Relaxed structures: Ni2CuIn2

In Ni2CuIn2, one Cu atom in 6 was replaced by Mn or Co. All runs used one cell of 30 atoms, in which the atoms and the lattice relaxed.

Ni2CuIn2 (P-3m1), relaxed in PBEsol:
{"group": "P-3m1", "cell": {"a": 4.119, "c": 5.282}, "sites": [["Cu", "1a", 0, 0, 0], ["In", "2d", "1/3", "2/3", 0.6601], ["Ni", "2d", "1/3", "2/3", 0.139]]}

Ni2CuIn2 (P-3m1), relaxed in HSE06:
{"group": "P-3m1", "cell": {"a": 4.178, "c": 5.284}, "sites": [["Cu", "1a", 0, 0, 0], ["In", "2d", "1/3", "2/3", 0.6652], ["Ni", "2d", "1/3", "2/3", 0.1472]]}

Mn substituting for Cu in Ni2CuIn2 (P-3m1), 1 in 6, spin-polarized, relaxed in PBEsol:
{"group": "P-31m", "cell": {"a": 7.147, "c": 10.569}, "sites": [["Cu", "1b", 0, 0, 0.5], ["Cu", "2c", "1/3", "2/3", 0], ["Cu", "2d", "1/3", "2/3", 0.5], ["In", "6k", 0, 0.3329, 0.3304], ["In", "6k", 0, 0.3343, 0.8288], ["Mn", "1a", 0, 0, 0], ["Ni", "6k", 0, 0.3325, 0.0688], ["Ni", "6k", 0, 0.3336, 0.5696]]}

Mn substituting for Cu in Ni2CuIn2 (P-3m1), 1 in 6, spin-polarized, relaxed in r2SCAN:
{"group": "P-31m", "cell": {"a": 7.197, "c": 10.608}, "sites": [["Cu", "1b", 0, 0, 0.5], ["Cu", "2c", "1/3", "2/3", 0], ["Cu", "2d", "1/3", "2/3", 0.5], ["In", "6k", 0, 0.3331, 0.3308], ["In", "6k", 0, 0.334, 0.8291], ["Mn", "1a", 0, 0, 0], ["Ni", "6k", 0, 0.3335, 0.5699], ["Ni", "6k", 0, 0.335, 0.0695]]}

Mn substituting for Cu in Ni2CuIn2 (P-3m1), 1 in 6, spin-polarized, relaxed in HSE06:
{"group": "P-31m", "cell": {"a": 7.258, "c": 10.586}, "sites": [["Cu", "1b", 0, 0, 0.5], ["Cu", "2c", "1/3", "2/3", 0], ["Cu", "2d", "1/3", "2/3", 0.5], ["In", "6k", 0, 0.3322, 0.3327], ["In", "6k", 0, 0.3359, 0.8304], ["Mn", "1a", 0, 0, 0], ["Ni", "6k", 0, 0.3341, 0.0722], ["Ni", "6k", 0, 0.3341, 0.5733]]}

Co substituting for Cu in Ni2CuIn2 (P-3m1), 1 in 6, spin-polarized, relaxed in PBEsol:
{"group": "P-31m", "cell": {"a": 7.123, "c": 10.581}, "sites": [["Co", "1a", 0, 0, 0], ["Cu", "1b", 0, 0, 0.5], ["Cu", "2c", "1/3", "2/3", 0], ["Cu", "2d", "1/3", "2/3", 0.5], ["In", "6k", 0, 0.3317, 0.3304], ["In", "6k", 0, 0.3359, 0.8294], ["Ni", "6k", 0, 0.3283, 0.0683], ["Ni", "6k", 0, 0.3343, 0.5698]]}

Co substituting for Cu in Ni2CuIn2 (P-3m1), 1 in 6, spin-polarized, relaxed in r2SCAN:
{"group": "P-31m", "cell": {"a": 7.168, "c": 10.627}, "sites": [["Co", "1a", 0, 0, 0], ["Cu", "1b", 0, 0, 0.5], ["Cu", "2c", "1/3", "2/3", 0], ["Cu", "2d", "1/3", "2/3", 0.5], ["In", "6k", 0, 0.3308, 0.3308], ["In", "6k", 0, 0.3377, 0.8295], ["Ni", "6k", 0, 0.3284, 0.0688], ["Ni", "6k", 0, 0.3347, 0.5699]]}

Co substituting for Cu in Ni2CuIn2 (P-3m1), 1 in 6, spin-polarized, relaxed in HSE06:
{"group": "P-31m", "cell": {"a": 7.23, "c": 10.592}, "sites": [["Co", "1a", 0, 0, 0], ["Cu", "1b", 0, 0, 0.5], ["Cu", "2c", "1/3", "2/3", 0], ["Cu", "2d", "1/3", "2/3", 0.5], ["In", "6k", 0, 0.3301, 0.3326], ["In", "6k", 0, 0.3386, 0.8314], ["Ni", "6k", 0, 0.3282, 0.0723], ["Ni", "6k", 0, 0.3354, 0.5733]]}
